Computed properties of Ti5C4O (Immm)

The starting structure is a calculated one from the Alexandria database (agm006126587).

How was it computed?
The geometry is from r2SCAN (our DFT code, 500 eV cutoff) under symmetry constraints. Values from PBEsol (our DFT code) and the machine-learned potential MACE-MPA-0 follow a separate relaxation.

Computing times, on virtual CPUs of a shared AMD EPYC server
Method | k-points | One run
r2SCAN (our DFT code) | 11×11×11 | 87 s on 1 CPU
r2SCAN (VASP) | 11×11×11 | not given
PBEsol (our DFT code) | 11×11×11 | 61 s on 1 CPU
r2SCAN (our DFT code, second run) | 11×11×11 | 56 s on 1 CPU
HSE06 (our DFT code) | 10×10×10 | 52 s on 12 CPUs
MACE-MPA-0 | n/a | under 1 s on 1 CPU
PBEsol+DMFT (w2dynamics) | 12×12×12 | not given
One run is the wall time to compute the 10-atom cell from scratch, at fixed geometry with those k-points, plus any analysis of its bands, orbitals and charges, which differs between methods. DMFT's k-points and times are for primitive cells, which can have fewer atoms, and one run covers its bands and all the iterations of its loop.

The formation energy's elemental references include diamond-cubic C. The density of states is a broadened average over interpolated bands, and can be 20% or more from the value at the Fermi level itself.

What does the calculation predict?
Property | r2SCAN | PBEsol | MACE-MPA-0
Formation energy (eV/atom) | −1.452 | −1.336 | −1.282
Volume per atom (Å³) | 10.06 | 9.83 | 10.15
Bulk modulus (GPa) | n/a | 259 | 261
Density of states at E_F (states/eV per atom) | 0.25 | 0.27 | n/a

It has no band gap in r2SCAN, and the states at the Fermi level are mainly Ti d. It has none in HSE06 either. Dynamical mean-field theory (PBEsol+DMFT in w2dynamics; U = 4.6 eV and J = 0.57 eV on Ti d; a static U of 8 eV on O p) describes the paramagnet at 600 K. Such results depend on U and J, and some true Mott insulators stay metals. The paramagnet is a Fermi liquid. It has a mass enhancement of 1.1 and no large unscreened d moment.

What is known of its stability?
At 0 K, PBEsol finds no imaginary vibration at the zone centre.

Where are the atoms?
The crystal is orthorhombic (Immm). Its primitive cell in JSON:
{"lattice_angstrom": [[-3.0556, 0.0, 0.0], [0.0, 4.3042, 0.0], [1.5278, -2.1521, -7.6504]], "species": ["C", "C", "C", "C", "O", "Ti", "Ti", "Ti", "Ti", "Ti"], "fractional": [[0.4019, 0.9019, 0.8038], [0.5981, 0.0981, 0.1962], [0.1981, 0.6981, 0.3962], [0.8019, 0.3019, 0.6038], [0.0, 0.5, 0.0], [0.0, 0.0, 0.0], [0.8006, 0.8006, 0.6013], [0.1994, 0.1994, 0.3987], [0.6073, 0.6073, 0.2146], [0.3927, 0.3927, 0.7854]]}